Relaxed structures: Sn3Ge2Si

Films of Sn3Ge2Si with (11-20) faces were cut to different thicknesses. Hydrogen caps every broken bond. Indices refer to the conventional cell of the ordered crystal (P3m1). The in-plane lattice was held at the bulk's, and all atoms relaxed.

Sn3Ge2Si (P3m1), relaxed in PBEsol (VASP):
{"group": "P3m1", "cell": {"a": 4.27, "c": 10.661}, "sites": [["Ge", "1c", "2/3", "1/3", 0.3535], ["Ge", "1c", "2/3", "1/3", 0.5852], ["Si", "1a", 0, 0, 0.6484], ["Sn", "1a", 0, 0, 0.891], ["Sn", "1b", "1/3", "2/3", 0.0039], ["Sn", "1b", "1/3", "2/3", 0.268]]}

Sn3Ge2Si (P3m1), relaxed in PBE (CP2K):
{"group": "P3m1", "cell": {"a": 4.36, "c": 10.837}, "sites": [["Ge", "1c", "2/3", "1/3", 0.3534], ["Ge", "1c", "2/3", "1/3", 0.5852], ["Si", "1a", 0, 0, 0.649], ["Sn", "1a", 0, 0, 0.8919], ["Sn", "1b", "1/3", "2/3", 0.0024], ["Sn", "1b", "1/3", "2/3", 0.2681]]}

The (11-20) surface of Sn3Ge2Si (P3m1), 4.3 Å film, hydrogen-capped, relaxed in PBEsol (VASP):
24
Lattice="10.6601 0 0 0 7.3967 0 0 0 17.985" pbc="T T F"
H 0.543 2.762 6.424
H 7.244 4.403 6.442
H 0.617 7.234 6.553
H 7.324 0.393 6.796
H 3.936 1.773 6.815
H 4.242 5.738 6.798
Sn 0.006 3.667 7.793
Sn 7.859 3.648 7.87
Sn 1.085 6.236 7.884
Ge 6.902 1.213 8.042
Ge 4.455 1.166 8.144
Si 3.668 6.279 8.082
Ge 4.455 4.864 9.841
Si 3.668 2.581 9.903
Ge 6.902 4.911 9.943
Sn 1.085 2.538 10.101
Sn 7.859 7.347 10.115
Sn 0.006 7.365 10.192
H 4.242 2.039 11.187
H 7.324 4.091 11.189
H 3.936 5.472 11.17
H 0.617 3.536 11.432
H 7.244 0.705 11.543
H 0.543 6.46 11.561

The (11-20) surface of Sn3Ge2Si (P3m1), 4.3 Å film, hydrogen-capped, relaxed in PBE (CP2K):
24
Lattice="10.8341 0 0 0 7.5521 0 0 0 17.985" pbc="T T F"
H 0.567 2.863 6.388
H 7.359 4.433 6.391
H 0.636 7.372 6.537
H 7.424 0.4 6.808
H 4.024 1.786 6.811
H 4.292 5.913 6.795
Sn 7.987 3.702 7.834
Sn 0.011 3.756 7.769
Sn 1.102 6.371 7.876
Ge 7.012 1.228 8.06
Si 3.722 6.432 8.083
Ge 4.529 1.191 8.156
Ge 4.529 4.967 9.829
Si 3.722 2.656 9.902
Ge 7.012 5.004 9.925
Sn 1.102 2.595 10.109
Sn 0.011 7.532 10.216
Sn 7.987 7.478 10.151
H 4.292 2.137 11.19
H 7.424 4.177 11.177
H 4.024 5.562 11.174
H 0.636 3.596 11.448
H 7.359 0.657 11.594
H 0.567 6.639 11.597

The (11-20) surface of Sn3Ge2Si (P3m1), 6.4 Å film, hydrogen-capped, relaxed in PBEsol (VASP):
30
Lattice="10.6601 0 0 0 7.3967 0 0 0 20.1239" pbc="T T F"
H 0.442 2.68 6.4
H 0.802 7.198 6.42
H 7.183 4.512 6.533
H 7.236 0.475 6.703
H 3.831 1.74 6.892
H 4.404 5.707 6.942
Sn 10.642 3.673 7.741
Sn 1.163 6.192 7.78
Sn 7.824 3.687 7.914
Ge 6.866 1.242 7.999
Ge 4.423 1.18 8.215
Si 3.73 6.236 8.185
Sn 1.036 2.53 10.062
Si 3.649 2.527 10.062
Ge 4.453 4.888 10.062
Ge 6.937 4.914 10.062
Sn 0.034 7.33 10.062
Sn 7.872 7.379 10.062
Ge 4.423 1.18 11.909
Si 3.73 6.236 11.939
Ge 6.866 1.242 12.125
Sn 7.824 3.687 12.21
Sn 1.163 6.192 12.344
Sn 10.642 3.673 12.383
H 3.831 1.74 13.232
H 4.404 5.707 13.182
H 7.236 0.475 13.421
H 7.183 4.512 13.591
H 0.442 2.68 13.724
H 0.802 7.198 13.704

The (11-20) surface of Sn3Ge2Si (P3m1), 6.4 Å film, hydrogen-capped, relaxed in PBE (CP2K):
30
Lattice="10.8341 0 0 0 7.5521 0 0 0 20.1239" pbc="T T F"
H 0.458 2.771 6.347
H 0.827 7.321 6.369
H 7.298 4.572 6.483
H 7.337 0.504 6.671
H 3.904 1.761 6.869
H 4.467 5.857 6.926
Sn 10.82 3.755 7.701
Sn 1.186 6.32 7.744
Sn 7.946 3.753 7.873
Ge 6.973 1.265 7.979
Ge 4.492 1.202 8.199
Si 3.789 6.377 8.163
Sn 1.05 2.579 10.062
Si 3.704 2.582 10.062
Ge 4.523 5.001 10.062
Ge 7.051 5.011 10.062
Sn 0.045 7.492 10.062
Sn 8.004 7.521 10.062
Ge 4.492 1.202 11.925
Si 3.789 6.377 11.961
Ge 6.973 1.265 12.145
Sn 7.946 3.753 12.25
Sn 10.82 3.755 12.423
Sn 1.186 6.32 12.38
H 4.467 5.857 13.198
H 3.904 1.761 13.255
H 7.337 0.504 13.453
H 7.298 4.572 13.641
H 0.458 2.771 13.777
H 0.827 7.321 13.754

The (11-20) surface of Sn3Ge2Si (P3m1), 8.6 Å film, hydrogen-capped, relaxed in PBEsol (VASP):
36
Lattice="10.6601 0 0 0 7.3967 0 0 0 22.2629" pbc="T T F"
H 0.391 2.669 6.342
H 0.904 7.173 6.327
H 7.188 4.521 6.523
H 7.2 0.484 6.698
H 3.754 1.755 7.001
H 4.474 5.701 7.04
Sn 10.645 3.669 7.698
Sn 1.191 6.177 7.712
Sn 7.817 3.7 7.915
Ge 6.843 1.259 7.994
Si 3.736 6.229 8.248
Ge 4.415 1.18 8.287
Sn 1.068 2.512 10.005
Sn 0.012 7.347 9.953
Ge 6.926 4.924 10.074
Sn 7.853 7.392 10.051
Si 3.677 2.503 10.164
Ge 4.434 4.906 10.159
Ge 4.434 1.208 12.104
Si 3.677 6.202 12.099
Ge 6.926 1.225 12.189
Sn 7.853 3.693 12.211
Sn 0.012 3.648 12.31
Sn 1.068 6.21 12.257
Si 3.736 2.531 14.015
Ge 4.415 4.879 13.976
Sn 7.817 0.002 14.348
Ge 6.843 4.957 14.269
Sn 1.191 2.478 14.551
Sn 10.645 7.367 14.564
H 4.474 2.003 15.222
H 3.754 5.453 15.262
H 7.2 4.183 15.565
H 7.188 0.823 15.74
H 0.904 3.474 15.936
H 0.391 6.367 15.92

The (11-20) surface of Sn3Ge2Si (P3m1), 8.6 Å film, hydrogen-capped, relaxed in PBE (CP2K):
36
Lattice="10.8341 0 0 0 7.5521 0 0 0 22.2629" pbc="T T F"
H 0.409 2.766 6.261
H 0.925 7.296 6.26
H 7.3 4.576 6.441
H 7.306 0.509 6.656
H 3.833 1.776 6.961
H 4.533 5.848 7.007
Sn 10.824 3.751 7.634
Sn 1.213 6.305 7.659
Sn 7.937 3.77 7.848
Ge 6.952 1.285 7.959
Si 3.794 6.371 8.21
Ge 4.489 1.2 8.254
Sn 0.022 7.508 9.936
Sn 1.081 2.561 9.983
Ge 7.039 5.022 10.05
Sn 7.983 7.537 10.038
Si 3.733 2.554 10.144
Ge 4.502 5.019 10.14
Ge 4.502 1.243 12.123
Si 3.733 6.33 12.119
Ge 7.039 1.246 12.213
Sn 7.983 3.761 12.225
Sn 0.022 3.732 12.327
Sn 1.081 6.337 12.28
Ge 4.489 4.976 14.009
Si 3.794 2.595 14.053
Ge 6.952 5.061 14.303
Sn 7.937 7.546 14.415
Sn 1.213 2.529 14.603
Sn 10.824 7.527 14.629
H 4.533 2.072 15.255
H 3.833 5.552 15.301
H 7.306 4.286 15.607
H 7.3 0.8 15.821
H 0.925 3.52 16.003
H 0.409 6.542 16.002
